Relaxed structures: Sn3GeO8

In Sn3GeO8, every Sn atom was replaced by Si or Ti. Each began in the structure of Sn3GeO8, and the atoms and the lattice relaxed within its symmetry.

Ti3GeO8 (Cmmm), held on the lattice of Sn3GeO8, relaxed in PBE (VASP):
{"group": "Cmmm", "cell": {"a": 6.695, "b": 6.725, "c": 6.327}, "sites": [["Ge", "2d", 0, 0, 0.5], ["O", "4g", 0.1903, 0.5, 0], ["O", "4h", 0.1925, 0.5, 0.5], ["O", "8n", 0, 0.1888, 0.2548], ["Ti", "2a", 0, 0, 0], ["Ti", "4l", 0, 0.5, 0.2516]]}
